BaAgO4 (P-1)

This crystal was derived from BaCuO4 (P-1) by replacing Cu by Ag.

We optimised the atoms and lattice with plane-wave HSE06 in our DFT code, keeping the symmetry. We then ran LAK (VASP) on the result. For comparison we relaxed it with r2SCAN (our DFT code).

Computing times, on virtual CPUs of a shared AMD EPYC server
Method | k-points | One run
HSE06 (our DFT code) | 3×3×3 | 49 s on 1 CPU
r2SCAN (our DFT code) | 5×4×4 | 75 s on 1 CPU
LAK (VASP) | 5×4×4 | not given
LC-ωPBE (our DFT code) | 3×3×3 | 80 s on 1 CPU
One run is the wall time to compute the 12-atom cell from scratch, at fixed geometry with those k-points, plus any analysis of its bands, orbitals and charges, which differs between methods. Semilocal runs correct the energies, forces and stresses of HSE06 (our DFT code) and LC-ωPBE (our DFT code) for a coarse k-mesh, and a single run's time leaves them out.

The HSE06 k-mesh is coarse, which can put its gap about 0.05 eV off.

Method | Band gap (eV) | Formation energy (eV/atom) | Volume per atom (Å³) | Harmonic-mean electron mass (m_e)
HSE06 | 2.22 | −0.792 | 16.00 | n/a
r2SCAN | 1.01 | −1.040 | 15.81 | 2.211
LAK | 1.16 | n/a | n/a | n/a

In HSE06 the gap is indirect. LC-ωPBE typically makes a semiconductor's gap 4.5 eV too wide. The hybrid LC-ωPBE in our DFT code disagrees on the band gap, giving 7.78 eV. LDA in the program VASP disagrees on the formation energy, giving −1.309 eV/atom. The machine-learned potential MACE-MPA-0 has no result, as it relaxes the crystal to another structure.

At 0 K, HSE06 finds no imaginary vibration at the zone centre.

The crystal is triclinic (P-1). Its primitive cell in POSCAR format:
BaAgO4
1.0
4.7908 0.0243 0.0817
0.2575 6.1728 -0.0361
0.1532 1.4226 6.4858
O Ag Ba
8 2 2
Direct
0.0789 0.7056 0.5092
0.9211 0.2944 0.4908
0.2636 0.0979 0.8148
0.7364 0.9021 0.1852
0.3151 0.6018 0.0833
0.6849 0.3982 0.9167
0.5029 0.5263 0.8105
0.4971 0.4737 0.1895
0.1944 0.398 0.6642
0.8056 0.602 0.3358
0.2282 0.0676 0.2208
0.7718 0.9324 0.7792

Ba has 6 O at 2.62 to 2.84 Å; Ag has 4 O at 1.93 to 2.07 Å.